Computed properties of GeCSe4 (C2)

This crystal was modelled from SiCO4 (C2; itself made from SiO2 by substitution) by replacing Si by Ge, then replacing O by Se.

VASP relaxed the cell in PBE, with PBE PAW potentials (C, Ge_d, Se), a 520 eV cutoff, Gaussian smearing of 0.1 eV. A copy was also relaxed with the machine-learned potential SevenNet-l3i5.

Computing times, on virtual CPUs of a shared server
Method | k-points | One run
PBE (VASP) | 5×5×3 | 4.4 min on 2 CPUs
r2SCAN (VASP) | 5×5×3 | 8.2 min on 2 CPUs
SevenNet-l3i5 | n/a | under 1 s on 1 CPU
One run is the wall time to compute the 12-atom cell from scratch, at fixed geometry with those k-points, plus any analysis of its bands, orbitals and charges, which differs between methods.

An atom moved by 1.8 Å as the cell relaxed, so its bonds may not be those that it was built with. The cell's proportions changed by 35% as it relaxed. A machine-learned potential finds that this structure, once disturbed, distorts and gains at least 55 meV per atom. The formation energy's elemental references include diamond-cubic C.

The crystal is monoclinic (C2). Its primitive cell in fractional coordinates:
a, b, c = 6.682, 6.682, 9.625 Å; α, β, γ = 82.2°, 82.2°, 50.05°
C 0.6454 0.5728 0.9149
C 0.4272 0.3546 0.0851
Se 0.7844 0.7179 0.957
Se 0.2821 0.2156 0.043
Se 0.014 0.3907 0.3704
Se 0.6093 0.986 0.6296
Se 0.693 0.1654 0.2165
Se 0.8346 0.307 0.7835
Se 0.2944 0.7056 0.5
Se 0.3172 0.6828 0
Ge 0.403 0.3046 0.4341
Ge 0.6954 0.597 0.5659

At 0 K, SevenNet-l3i5 finds it unstable, with imaginary vibration at the zone centre (down to 93i cm⁻¹). In PBE it is unstable against its elements.

Method | Formation energy (eV/atom) | Volume per atom (Å³)
PBE | 0.281 | 27.14
SevenNet-l3i5 | 0.207 | 28.20

It has no band gap in PBE. Local-orbital PBEsol+D3 in the program SIESTA has no result, as its relaxation didn't settle in 14 steps. Local-orbital PBE in the program CP2K has no result, as its relaxation didn't settle in 14 steps.